Na3TaO8 (I-42m)

This crystal was modelled from Rb3TaO8 (I-42m) by replacing Rb by Na.

How was it computed?
The geometry is from r2SCAN (VASP, 520 eV cutoff) under symmetry constraints. Single-point runs followed with the hybrid HSE06@PBE (GPAW). Values from LDA (Quantum ESPRESSO) follow a separate relaxation.

Computing times, on virtual CPUs of a shared server
Method | k-points | One run
r2SCAN (VASP) | 5×5×5 | not given
r2SCAN (GPAW) | 5×5×5 | 7.3 min on 8 CPUs
LDA (Quantum ESPRESSO) | 5×5×5 | not given
mBJ (VASP) | 5×5×5 | not given
HSE06@PBE (GPAW) | 3×3×3 | 2.7 min on 4 CPUs
One run is the wall time to compute the 12-atom cell from scratch, at fixed geometry with those k-points, plus any analysis of its bands, orbitals and charges, which differs between methods.

A machine-learned potential finds that this structure, once disturbed, distorts and gains at least 8 meV per atom. The HSE06@PBE k-mesh misses a band edge, which was reached by a step of 0.34 eV along the r2SCAN bands.

Where are the atoms?
The crystal is tetragonal (I-42m). Its primitive cell in fractional coordinates:
a, b, c = 5.811, 5.811, 5.811 Å; α, β, γ = 116.01°, 116.01°, 97.07°
O 0.7832 0.7832 0.532
O 0.2168 0.7488 0
O 0.7488 0.2168 0
O 0.2512 0.2512 0.468
O 0.3495 0.3495 0.3131
O 0.6505 0.9636 0
O 0.9636 0.6505 0
O 0.0364 0.0364 0.6869
Na 0.5 0.5 0
Na 0.25 0.75 0.5
Na 0.75 0.25 0.5
Ta 0 0 0

What does the calculation predict?
Band gap (eV): r2SCAN gives 3.40, HSE06@PBE gives 5.10, LDA gives 2.87
Formation energy (eV/atom): r2SCAN gives −1.534, LDA gives −1.639
Volume per atom (Å³): r2SCAN gives 12.16, LDA gives 11.49
Harmonic-mean electron mass (m_e): r2SCAN gives 1.740

In r2SCAN the gap is direct; the valence edge is mainly O p; the conduction edge is mainly O p. mBJ in the program VASP disagrees on the harmonic-mean electron mass, giving 5.092 m_e. The machine-learned potential MACE-MPA-0 disagrees on the volume per atom, giving 13.45 Å³.

What is known of its stability?
At 0 K, the machine-learned potential MACE-MPA-0 finds almost no stiffness against one strain.